Monoclinic Fe3CoNi4 from first principles

This crystal was built from Fe3CoPd4 (C2/m) by replacing Pd by Ni.

Method
We optimised the atoms and lattice with plane-wave PBEsol in VASP, keeping the symmetry. We then ran r2SCAN (VASP) on the result. For comparison we relaxed it with the machine-learned potential MACE-MPA-0.

Computing times, on virtual CPUs of a shared Intel Xeon server
Method | k-points | One run
PBEsol (VASP) | 11×11×6 | 3.4 min on 8 CPUs
r2SCAN (VASP) | 11×11×6 | 7.8 min on 12 CPUs
MACE-MPA-0 | n/a | under 1 s on 1 CPU
One run is the wall time to compute the 8-atom cell from scratch, at fixed geometry with those k-points, plus any analysis of its bands, orbitals and charges, which differs between methods.

The density of states is a broadened average over interpolated bands, and can be 20% or more from the value at the Fermi level itself. The spins were started parallel, and another order may lie lower.

Properties
Property | Method and value
Formation energy (eV/atom) | PBEsol gives −0.050, MACE-MPA-0 gives −0.052
Spin moment per atom (μB) | PBEsol gives 1.49, r2SCAN gives 1.61
Volume per atom (Å³) | PBEsol gives 10.68, MACE-MPA-0 gives 11.33
Bulk modulus (GPa) | MACE-MPA-0 gives 192
Density of states at E_F (states/eV per atom) | PBEsol gives 0.66, r2SCAN gives 0.56

It has no band gap in PBEsol, and the states at the Fermi level are mainly Fe d, Ni d and Co d. In Quantum ESPRESSO, PBEsol converged to another spin state.

Stability
At 0 K, MACE-MPA-0 finds no imaginary vibration in a supercell of 32 atoms.

Structure
The crystal is monoclinic (C2/m). Its primitive cell in POSCAR format:
Fe3CoNi4
1.0
3.9439 -1.7356 0.0568
3.9439 1.7356 0.0568
-3.1525 0 6.1936
Fe Co Ni
3 1 4
Direct
0 0 0
0.4984 0.4984 0.2533
0.5016 0.5016 0.7467
0 0 0.5
0.2492 0.2492 0.3759
0.7508 0.7508 0.6241
0.2505 0.2505 0.8739
0.7495 0.7495 0.1261